Relaxed structures: NbBr4

Biaxial strain was applied to NbBr4 in the (100) plane. Positive strain is tensile. The atoms and the rest of the lattice relaxed, so that the only stress is the imposed one.

NbBr4 (C2/m), relaxed in r2SCAN+D3(BJ) (VASP):
{"group": "C2/m", "cell": {"a": 12.425, "b": 7.162, "c": 8.666, "beta": 131.56}, "sites": [["Br", "4i", 0.1898, 0.5, 0.1569], ["Br", "4i", 0.2184, 0, 0.1794], ["Br", "8j", 0.0318, 0.2448, 0.3118], ["Nb", "4g", 0, 0.2161, 0]]}

NbBr4 (C2/m), relaxed in rev-vdW-DF2 (Quantum ESPRESSO):
{"group": "C2/m", "cell": {"a": 12.396, "b": 7.171, "c": 8.716, "beta": 131.7}, "sites": [["Br", "4i", 0.1913, 0.5, 0.1557], ["Br", "4i", 0.2201, 0, 0.178], ["Br", "8j", 0.0344, 0.2447, 0.3134], ["Nb", "4g", 0, 0.2166, 0]]}

NbBr4 (C2/m), relaxed in LDA (SIESTA):
{"group": "C2/m", "cell": {"a": 11.843, "b": 7.014, "c": 8.464, "beta": 132.13}, "sites": [["Br", "4i", 0.1991, 0.5, 0.1585], ["Br", "4i", 0.2285, 0, 0.1799], ["Br", "8j", 0.0402, 0.2452, 0.3234], ["Nb", "4g", 0, 0.2174, 0]]}

NbBr4 (C2/m), +1.5% biaxial strain in the (100) plane, relaxed in r2SCAN+D3(BJ) (VASP):
{"group": "C2/m", "cell": {"a": 12.389, "b": 7.27, "c": 8.8, "beta": 132.42}, "sites": [["Br", "4i", 0.1908, 0.5, 0.1576], ["Br", "4i", 0.2208, 0, 0.1817], ["Br", "8j", 0.0325, 0.2434, 0.3081], ["Nb", "4g", 0, 0.2157, 0]]}

NbBr4 (C2/m), +1.5% biaxial strain in the (100) plane, relaxed in rev-vdW-DF2 (Quantum ESPRESSO):
{"group": "C2/m", "cell": {"a": 12.364, "b": 7.278, "c": 8.848, "beta": 132.55}, "sites": [["Br", "4i", 0.1921, 0.5, 0.1567], ["Br", "4i", 0.2225, 0, 0.1808], ["Br", "8j", 0.0347, 0.2432, 0.3094], ["Nb", "4g", 0, 0.2162, 0]]}

NbBr4 (C2/m), +1.5% biaxial strain in the (100) plane, relaxed in LDA (SIESTA):
{"group": "C2/m", "cell": {"a": 11.806, "b": 7.118, "c": 8.588, "beta": 132.96}, "sites": [["Br", "4i", 0.1999, 0.5, 0.1592], ["Br", "4i", 0.2311, 0, 0.1829], ["Br", "8j", 0.0405, 0.2434, 0.3195], ["Nb", "4g", 0, 0.2169, 0]]}

NbBr4 (C2/m), +3% biaxial strain in the (100) plane, relaxed in r2SCAN+D3(BJ) (VASP):
{"group": "C2/m", "cell": {"a": 12.367, "b": 7.377, "c": 8.93, "beta": 133.29}, "sites": [["Br", "4i", 0.1918, 0.5, 0.1592], ["Br", "4i", 0.2231, 0, 0.1849], ["Br", "8j", 0.0325, 0.2419, 0.304], ["Nb", "4g", 0, 0.2154, 0]]}

NbBr4 (C2/m), +3% biaxial strain in the (100) plane, relaxed in rev-vdW-DF2 (Quantum ESPRESSO):
{"group": "C2/m", "cell": {"a": 12.344, "b": 7.386, "c": 8.978, "beta": 133.4}, "sites": [["Br", "4i", 0.193, 0.5, 0.1583], ["Br", "4i", 0.2248, 0, 0.1841], ["Br", "8j", 0.0344, 0.2417, 0.3052], ["Nb", "4g", 0, 0.216, 0]]}

NbBr4 (C2/m), +3% biaxial strain in the (100) plane, relaxed in LDA (SIESTA):
{"group": "C2/m", "cell": {"a": 11.781, "b": 7.223, "c": 8.523, "beta": 132.43}, "sites": [["Br", "4i", 0.0402, 0.5, 0.8395], ["Br", "4i", 0.047, 0, 0.8133], ["Br", "8j", 0.225, 0.2585, 0.6851], ["Nb", "4g", 0, 0.2165, 0]]}

NbBr4 (C2/m), +4.5% biaxial strain in the (100) plane, relaxed in r2SCAN+D3(BJ) (VASP):
{"group": "C2/m", "cell": {"a": 12.358, "b": 7.484, "c": 8.873, "beta": 132.93}, "sites": [["Br", "4i", 0.0314, 0.5, 0.8384], ["Br", "4i", 0.0365, 0, 0.8111], ["Br", "8j", 0.2323, 0.2596, 0.7007], ["Nb", "4g", 0, 0.2154, 0]]}

NbBr4 (C2/m), +4.5% biaxial strain in the (100) plane, relaxed in rev-vdW-DF2 (Quantum ESPRESSO):
{"group": "C2/m", "cell": {"a": 12.334, "b": 7.494, "c": 8.842, "beta": 132.49}, "sites": [["Br", "4i", 0.0334, 0.5, 0.8393], ["Br", "4i", 0.0389, 0, 0.8117], ["Br", "8j", 0.2331, 0.2598, 0.6996], ["Nb", "4g", 0, 0.216, 0]]}

NbBr4 (C2/m), +4.5% biaxial strain in the (100) plane, relaxed in LDA (SIESTA):
{"group": "C2/m", "cell": {"a": 11.768, "b": 7.328, "c": 8.393, "beta": 131.45}, "sites": [["Br", "4i", 0.0392, 0.5, 0.8375], ["Br", "4i", 0.0454, 0, 0.8091], ["Br", "8j", 0.2289, 0.2604, 0.69], ["Nb", "4g", 0, 0.2164, 0]]}

NbBr4 (C2/m), +4.5% biaxial strain in the (100) plane, other dimensions held, relaxed in r2SCAN+D3(BJ) (VASP):
{"group": "C2/m", "cell": {"a": 12.67, "b": 7.484, "c": 9.06, "beta": 132.83}, "sites": [["Br", "4i", 0.1847, 0.5, 0.1538], ["Br", "4i", 0.2156, 0, 0.1793], ["Br", "8j", 0.0305, 0.241, 0.2984], ["Nb", "4g", 0, 0.2154, 0]]}

NbBr4 (C2/m), +4.5% biaxial strain in the (100) plane, other dimensions held, relaxed in rev-vdW-DF2 (Quantum ESPRESSO):
{"group": "C2/m", "cell": {"a": 12.647, "b": 7.494, "c": 9.109, "beta": 132.96}, "sites": [["Br", "4i", 0.1859, 0.5, 0.1532], ["Br", "4i", 0.2172, 0, 0.1787], ["Br", "8j", 0.032, 0.2408, 0.2993], ["Nb", "4g", 0, 0.2161, 0]]}

NbBr4 (C2/m), +4.5% biaxial strain in the (100) plane, other dimensions held, relaxed in LDA (SIESTA):
{"group": "C2/m", "cell": {"a": 12.087, "b": 7.328, "c": 8.801, "beta": 133.1}, "sites": [["Br", "4i", 0.0386, 0.5, 0.8456], ["Br", "4i", 0.0456, 0, 0.8198], ["Br", "8j", 0.2287, 0.2592, 0.69], ["Nb", "4g", 0, 0.2165, 0]]}
